Monoclinic WMo3P6SbAs from first principles

This crystal was derived from WMo3P6As2 (Cm; itself made from Mo2P3As by substitution) by replacing 50% of the As by Sb in an ordered pattern.

Method
The geometry is from r2SCAN (our DFT code, 500 eV cutoff) under symmetry constraints. Values from the hybrid HSE06 (our DFT code) and PBEsol (our DFT code) follow a separate relaxation.

Computing times, on virtual CPUs of a shared AMD EPYC server
Method | k-points | One run
r2SCAN (our DFT code) | 10×10×3 | 3.4 min on 1 CPU
PBEsol (our DFT code) | 10×10×3 | 2.1 min on 1 CPU
r2SCAN+rVV10 (VASP) | 10×10×3 | not given
HSE06 (our DFT code) | 10×10×3 | 1.7 min on 8 CPUs
HSE12s (our DFT code) | 10×10×3 | 2 min on 8 CPUs
PBEsol+DMFT (w2dynamics) | 12×12×4 | not given
One run is the wall time to compute the 12-atom cell from scratch, at fixed geometry with those k-points, plus any analysis of its bands, orbitals and charges, which differs between methods. DMFT's k-points and times are for primitive cells, which can have fewer atoms, and one run covers its bands and all the iterations of its loop.

The formation energy's elemental references include orthorhombic P. HSE06 tends to make a metal's bands too wide and its moments too large, so a GGA is often nearer to measurement. The density of states is a broadened average over interpolated bands, and can be 20% or more from the value at the Fermi level itself.

Structure
Monoclinic, Cm (No. 8), with a = 11.513 Å, b = 3.206 Å, c = 10.310 Å, β = 91.4°
P 2a (0.6949, 0, 0.4042), 2a (0.4372, 0, 0.3244), 2a (0.5671, 0, 0.0568), 2a (0.6982, 0, 0.8987), 2a (0.4382, 0, 0.8082), 2a (0.5692, 0, 0.5616)
Sb 2a (0.2946, 0, 0.1474)
As 2a (0.2973, 0, 0.6508)
Mo 2a (0.0856, 0, 0.2543), 2a (0.9096, 0, 0.5014), 2a (0.9149, 0, 0.9858)
W 2a (0.0931, 0, 0.7484)

Stability
At 0 K, PBEsol finds no imaginary vibration at the zone centre.

Properties
Property | r2SCAN | HSE06 | PBEsol
Formation energy (eV/atom) | −0.372 | −0.426 | −0.442
Volume per atom (Å³) | 15.85 | 15.50 | 15.46
Bulk modulus (GPa) | 169 | n/a | 178
Density of states within 0.4 eV of E_F (states/eV per atom) | 0.19 | 0.13 | 0.22
Shear modulus (GPa) | 120 | n/a | 120
Debye temperature from elasticity (K) | 526 | n/a | 525

It has no band gap in r2SCAN. It has none in HSE06 or HSE12s either. GAM in the program VASP disagrees on the formation energy, giving −0.071 eV/atom. Dynamical mean-field theory (PBEsol+DMFT in w2dynamics; U = 3.2 eV and J = 0.53 eV on Mo d; a static U of 2 eV on As p and 2 eV on P p and 2 eV on Sb p) describes the paramagnet at 600 K. Such results depend on U and J, and some true Mott insulators stay metals. The paramagnet is a Fermi liquid. It has a mass enhancement of 1.1 and no large unscreened d moment.